Relaxed structures: CaZnSi2N4

In CaZnSi2N4, every Ca atom was replaced by Mg, Sr or Ba. Each began in the structure of CaZnSi2N4, and the atoms and the lattice relaxed within its symmetry.

BaZnSi2N4 (I-4), unstable to distortion according to a learned potential, relaxed in PBEsol (Quantum ESPRESSO):
{"group": "I-4", "cell": {"a": 5.082, "c": 7.802}, "sites": [["Ba", "2a", 0, 0, 0], ["N", "8g", 0.1408, 0.2269, 0.358], ["Si", "2b", 0, 0, 0.5], ["Si", "2c", 0, 0.5, 0.25], ["Zn", "2d", 0, 0.5, 0.75]]}
